Relaxed structures: ZrGeSi2O8

Biaxial strain was applied to ZrGeSi2O8 in the (001) plane. Positive strain is tensile. Indices refer to the conventional cell of the ordered crystal (C2/m). The atoms and the rest of the lattice relaxed, so that the only stress is the imposed one.

ZrGeSi2O8 (C2/m), relaxed in r2SCAN (VASP):
{"group": "C2/m", "cell": {"a": 8.772, "b": 5.807, "c": 4.425, "beta": 91.8}, "sites": [["Ge", "2c", 0, 0, 0.5], ["O", "4i", 0.1578, 0.5, 0.1547], ["O", "4i", 0.1596, 0, 0.2062], ["O", "8j", 0.1062, 0.2305, 0.7149], ["Si", "4e", 0.25, 0.25, 0], ["Zr", "2d", 0, 0.5, 0.5]]}

ZrGeSi2O8 (C2/m), +0.8% biaxial strain in the (001) plane, relaxed in r2SCAN (VASP):
{"group": "C2/m", "cell": {"a": 8.842, "b": 5.853, "c": 4.391, "beta": 91.96}, "sites": [["Ge", "2c", 0, 0, 0.5], ["O", "4i", 0.1591, 0.5, 0.1566], ["O", "4i", 0.1606, 0, 0.2089], ["O", "8j", 0.1052, 0.2307, 0.7164], ["Si", "4e", 0.25, 0.25, 0], ["Zr", "2d", 0, 0.5, 0.5]]}

ZrGeSi2O8 (C2/m), +0.8% biaxial strain in the (001) plane, relaxed in PBEsol (Quantum ESPRESSO):
{"group": "C2/m", "cell": {"a": 8.864, "b": 5.849, "c": 4.396, "beta": 91.8}, "sites": [["Ge", "2c", 0, 0, 0.5], ["O", "4i", 0.1592, 0.5, 0.1584], ["O", "4i", 0.1609, 0, 0.2082], ["O", "8j", 0.1049, 0.232, 0.7162], ["Si", "4e", 0.25, 0.25, 0], ["Zr", "2d", 0, 0.5, 0.5]]}

ZrGeSi2O8 (C2/m), +1.6% biaxial strain in the (001) plane, relaxed in r2SCAN (VASP):
{"group": "C2/m", "cell": {"a": 8.912, "b": 5.9, "c": 4.356, "beta": 92.12}, "sites": [["Ge", "2c", 0, 0, 0.5], ["O", "4i", 0.1601, 0.5, 0.158], ["O", "4i", 0.1612, 0, 0.211], ["O", "8j", 0.1045, 0.2308, 0.7173], ["Si", "4e", 0.25, 0.25, 0], ["Zr", "2d", 0, 0.5, 0.5]]}

ZrGeSi2O8 (C2/m), +1.6% biaxial strain in the (001) plane, relaxed in PBEsol (Quantum ESPRESSO):
{"group": "C2/m", "cell": {"a": 8.934, "b": 5.896, "c": 4.361, "beta": 91.96}, "sites": [["Ge", "2c", 0, 0, 0.5], ["O", "4i", 0.1603, 0.5, 0.16], ["O", "4i", 0.1617, 0, 0.2103], ["O", "8j", 0.1041, 0.2322, 0.7171], ["Si", "4e", 0.25, 0.25, 0], ["Zr", "2d", 0, 0.5, 0.5]]}

ZrGeSi2O8 (C2/m), +2.4% biaxial strain in the (001) plane, relaxed in r2SCAN (VASP):
{"group": "C2/m", "cell": {"a": 8.982, "b": 5.946, "c": 4.323, "beta": 92.28}, "sites": [["Ge", "2c", 0, 0, 0.5], ["O", "4i", 0.161, 0.5, 0.1592], ["O", "4i", 0.1616, 0, 0.2126], ["O", "8j", 0.1041, 0.2311, 0.7178], ["Si", "4e", 0.25, 0.25, 0], ["Zr", "2d", 0, 0.5, 0.5]]}

ZrGeSi2O8 (C2/m), +2.4% biaxial strain in the (001) plane, relaxed in PBEsol (Quantum ESPRESSO):
{"group": "C2/m", "cell": {"a": 9.005, "b": 5.942, "c": 4.326, "beta": 92.11}, "sites": [["Ge", "2c", 0, 0, 0.5], ["O", "4i", 0.1611, 0.5, 0.1612], ["O", "4i", 0.1621, 0, 0.2119], ["O", "8j", 0.1036, 0.2324, 0.7176], ["Si", "4e", 0.25, 0.25, 0], ["Zr", "2d", 0, 0.5, 0.5]]}

ZrGeSi2O8 (C2/m), +2.4% biaxial strain in the (001) plane, other dimensions held, relaxed in r2SCAN (VASP):
{"group": "C2/m", "cell": {"a": 8.982, "b": 5.946, "c": 4.425, "beta": 91.84}, "sites": [["Ge", "2c", 0, 0, 0.5], ["O", "4i", 0.16, 0, 0.2078], ["O", "4i", 0.1603, 0.5, 0.1568], ["O", "8j", 0.1051, 0.2321, 0.7152], ["Si", "4e", 0.25, 0.25, 0], ["Zr", "2d", 0, 0.5, 0.5]]}

ZrGeSi2O8 (C2/m), +2.4% biaxial strain in the (001) plane, other dimensions held, relaxed in PBEsol (Quantum ESPRESSO):
{"group": "C2/m", "cell": {"a": 9.005, "b": 5.942, "c": 4.433, "beta": 91.67}, "sites": [["Ge", "2c", 0, 0, 0.5], ["O", "4i", 0.1603, 0.5, 0.1587], ["O", "4i", 0.1604, 0, 0.2067], ["O", "8j", 0.1048, 0.2335, 0.7148], ["Si", "4e", 0.25, 0.25, 0], ["Zr", "2d", 0, 0.5, 0.5]]}
